Relaxed structures: GaAlSb2

In GaAlSb2, one Ga atom in 7 was replaced by Si or Zn. All runs used one cell of 28 atoms, in which the atoms and the lattice relaxed.

Si substituting for Ga in GaAlSb2 (R3m), 1 in 7, relaxed in LDA (VASP):
{"group": "R3", "cell": {"a": 11.411, "c": 21.191}, "sites": [["Al", "3a", 0, 0, 0.858], ["Al", "9b", 0.0486, 0.8091, 0.5236], ["Al", "9b", 0.1442, 0.4308, 0.857], ["Ga", "9b", 0.0457, 0.8077, 0.0236], ["Ga", "9b", 0.1457, 0.4286, 0.3581], ["Sb", "3a", 0, 0, 0.4802], ["Sb", "3a", 0, 0, 0.9826], ["Sb", "9b", 0.0472, 0.8087, 0.1481], ["Sb", "9b", 0.0503, 0.8126, 0.6485], ["Sb", "9b", 0.1419, 0.4291, 0.4826], ["Sb", "9b", 0.1435, 0.4297, 0.9826], ["Si", "3a", 0, 0, 0.3563]]}

Zn substituting for Ga in GaAlSb2 (R3m), 1 in 7, relaxed in LDA (VASP):
{"group": "R3", "cell": {"a": 11.366, "c": 21.136}, "sites": [["Al", "3a", 0, 0, 0.5719], ["Al", "9b", 0.0481, 0.2395, 0.2374], ["Al", "9b", 0.1443, 0.7134, 0.5714], ["Ga", "9b", 0.0468, 0.2397, 0.7386], ["Ga", "9b", 0.1442, 0.7168, 0.0712], ["Sb", "3a", 0, 0, 0.446], ["Sb", "3a", 0, 0, 0.9485], ["Sb", "9b", 0.0469, 0.2341, 0.1121], ["Sb", "9b", 0.0486, 0.2388, 0.6144], ["Sb", "9b", 0.1414, 0.7133, 0.4456], ["Sb", "9b", 0.1433, 0.7145, 0.9469], ["Zn", "3a", 0, 0, 0.0705]]}
